Relaxed structures: MgCd2HgTe4

One point defect at a time was put into MgCd2HgTe4: Mg vacancy; Te vacancy (next to 1 Hg and 3 Mg). The perfect cell has 32 atoms. Its lattice was held, and the atoms relaxed.

MgCd2HgTe4 (P3m1), relaxed in r2SCAN:
{"group": "P3m1", "cell": {"a": 4.624, "c": 15.114}, "sites": [["Cd", "1b", "1/3", "2/3", 0.7515], ["Cd", "1c", "2/3", "1/3", 0.5003], ["Hg", "1b", "1/3", "2/3", 0.2472], ["Mg", "1c", "2/3", "1/3", 0.0015], ["Te", "1b", "1/3", "2/3", 0.0585], ["Te", "1b", "1/3", "2/3", 0.5634], ["Te", "1c", "2/3", "1/3", 0.312], ["Te", "1c", "2/3", "1/3", 0.8156]]}

A neutral Mg vacancy in MgCd2HgTe4 (P3m1), 32-atom cell, spin-polarized, relaxed in r2SCAN:
{"group": "P3m1", "cell": {"a": 9.248, "c": 15.114}, "sites": [["Cd", "1a", 0, 0, 0.5013], ["Cd", "1c", "2/3", "1/3", 0.2435], ["Cd", "3d", 0.1598, 0.3196, 0.2452], ["Cd", "3d", 0.5002, 0.0003, 0.499], ["Hg", "1c", "2/3", "1/3", 0.7531], ["Hg", "3d", 0.1669, 0.3338, 0.7639], ["Mg", "3d", 0.0046, 0.5023, 0.9957], ["Te", "1a", 0, 0, 0.1684], ["Te", "1a", 0, 0, 0.6893], ["Te", "1c", "2/3", "1/3", 0.4343], ["Te", "1c", "2/3", "1/3", 0.9408], ["Te", "3d", 0.0025, 0.5012, 0.6881], ["Te", "3d", 0.0028, 0.5014, 0.1839], ["Te", "3d", 0.1599, 0.3197, 0.9458], ["Te", "3d", 0.1661, 0.3322, 0.4353]]}

A neutral Mg vacancy in MgCd2HgTe4 (P3m1), 32-atom cell, spin-polarized, relaxed in PBEsol:
{"group": "P3m1", "cell": {"a": 9.17, "c": 14.972}, "sites": [["Cd", "1a", 0, 0, 0.5014], ["Cd", "1c", "2/3", "1/3", 0.2433], ["Cd", "3d", 0.159, 0.318, 0.2451], ["Cd", "3d", 0.5001, 0.0002, 0.4994], ["Hg", "1c", "2/3", "1/3", 0.7532], ["Hg", "3d", 0.1666, 0.3333, 0.7645], ["Mg", "3d", 0.0082, 0.5041, 0.9941], ["Te", "1a", 0, 0, 0.165], ["Te", "1a", 0, 0, 0.6891], ["Te", "1c", "2/3", "1/3", 0.4345], ["Te", "1c", "2/3", "1/3", 0.9406], ["Te", "3d", 0.0031, 0.5015, 0.6887], ["Te", "3d", 0.0032, 0.5016, 0.1841], ["Te", "3d", 0.1543, 0.3085, 0.9471], ["Te", "3d", 0.1661, 0.3321, 0.4351]]}

A neutral Te vacancy (next to 1 Hg and 3 Mg) in MgCd2HgTe4 (P3m1), 32-atom cell, relaxed in r2SCAN:
{"group": "P3m1", "cell": {"a": 9.248, "c": 15.114}, "sites": [["Cd", "1a", 0, 0, 0.2469], ["Cd", "1b", "1/3", "2/3", 0.5018], ["Cd", "3d", 0.0004, 0.5002, 0.2502], ["Cd", "3d", 0.3299, 0.1649, 0.5046], ["Hg", "1a", 0, 0, 0.8797], ["Hg", "3d", 0.5134, 0.0268, 0.7164], ["Mg", "1b", "1/3", "2/3", 0.9988], ["Mg", "3d", 0.3802, 0.1901, 0.9988], ["Te", "1a", 0, 0, 0.4326], ["Te", "1b", "1/3", "2/3", 0.1846], ["Te", "1b", "1/3", "2/3", 0.6879], ["Te", "3d", 0.0063, 0.5031, 0.9286], ["Te", "3d", 0.2974, 0.1487, 0.6926], ["Te", "3d", 0.3333, 0.1667, 0.1805], ["Te", "3d", 0.5013, 0.0025, 0.4373]]}

A neutral Te vacancy (next to 1 Hg and 3 Mg) in MgCd2HgTe4 (P3m1), 32-atom cell, relaxed in PBEsol:
{"group": "P3m1", "cell": {"a": 9.17, "c": 14.972}, "sites": [["Cd", "1b", "1/3", "2/3", 0.2475], ["Cd", "1c", "2/3", "1/3", 0.4997], ["Cd", "3d", 0.1686, 0.3372, 0.5061], ["Cd", "3d", 0.3317, 0.1658, 0.2503], ["Hg", "1b", "1/3", "2/3", 0.8664], ["Hg", "3d", 0.3108, 0.1554, 0.7218], ["Mg", "1c", "2/3", "1/3", 0.0004], ["Mg", "3d", 0.148, 0.296, 0.9953], ["Te", "1b", "1/3", "2/3", 0.4339], ["Te", "1c", "2/3", "1/3", 0.1871], ["Te", "1c", "2/3", "1/3", 0.6864], ["Te", "3d", 0.1669, 0.3339, 0.1801], ["Te", "3d", 0.1851, 0.3702, 0.6947], ["Te", "3d", 0.3295, 0.1647, 0.4381], ["Te", "3d", 0.3415, 0.1708, 0.9263]]}
